Relaxed structures: In4GaP3Sb2

In In4GaP3Sb2, every Ga atom was replaced by B or Al. Each began in the structure of In4GaP3Sb2, and the atoms and the lattice relaxed within its symmetry.

In4AlP3Sb2 (R3m), relaxed in PBEsol (VASP):
{"group": "R3m", "cell": {"a": 4.267, "c": 52.864}, "sites": [["Al", "3a", 0, 0, 0.5976], ["In", "3a", 0, 0, 0.0033], ["In", "3a", 0, 0, 0.2047], ["In", "3a", 0, 0, 0.3994], ["In", "3a", 0, 0, 0.7961], ["P", "3a", 0, 0, 0.0511], ["P", "3a", 0, 0, 0.253], ["P", "3a", 0, 0, 0.4478], ["Sb", "3a", 0, 0, 0.6479], ["Sb", "3a", 0, 0, 0.8492]]}
